Relaxed structures: YTaO4

In YTaO4, every Y atom was replaced by Sc, La or Lu. Each began in the structure of YTaO4, and the atoms and the lattice relaxed within its symmetry.

LaTaO4 (C2/c), relaxed in PBE:
{"group": "C2/c", "cell": {"a": 7.303, "b": 11.592, "c": 5.197, "beta": 129.72}, "sites": [["La", "4e", 0, 0.368, 0.25], ["O", "8f", 0.1486, 0.2028, 0.661], ["O", "8f", 0.2333, 0.0321, 0.1944], ["Ta", "4e", 0, 0.0981, 0.75]]}

LuTaO4 (C2/c), relaxed in PBE (doubtful):
{"group": "C2/c", "cell": {"a": 6.974, "b": 10.964, "c": 5.064, "beta": 130.99}, "sites": [["Lu", "4e", 0, 0.3686, 0.25], ["O", "8f", 0.1602, 0.2101, 0.6595], ["O", "8f", 0.2469, 0.0321, 0.2167], ["Ta", "4e", 0, 0.1029, 0.75]]}

LaTaO4 (C2/c), held on the lattice of YTaO4, relaxed in PBE:
{"group": "C2/c", "cell": {"a": 7.036, "b": 11.076, "c": 5.094, "beta": 130.69}, "sites": [["La", "4e", 0, 0.3678, 0.25], ["O", "8f", 0.1572, 0.2112, 0.6757], ["O", "8f", 0.233, 0.0289, 0.2065], ["Ta", "4e", 0, 0.0991, 0.75]]}
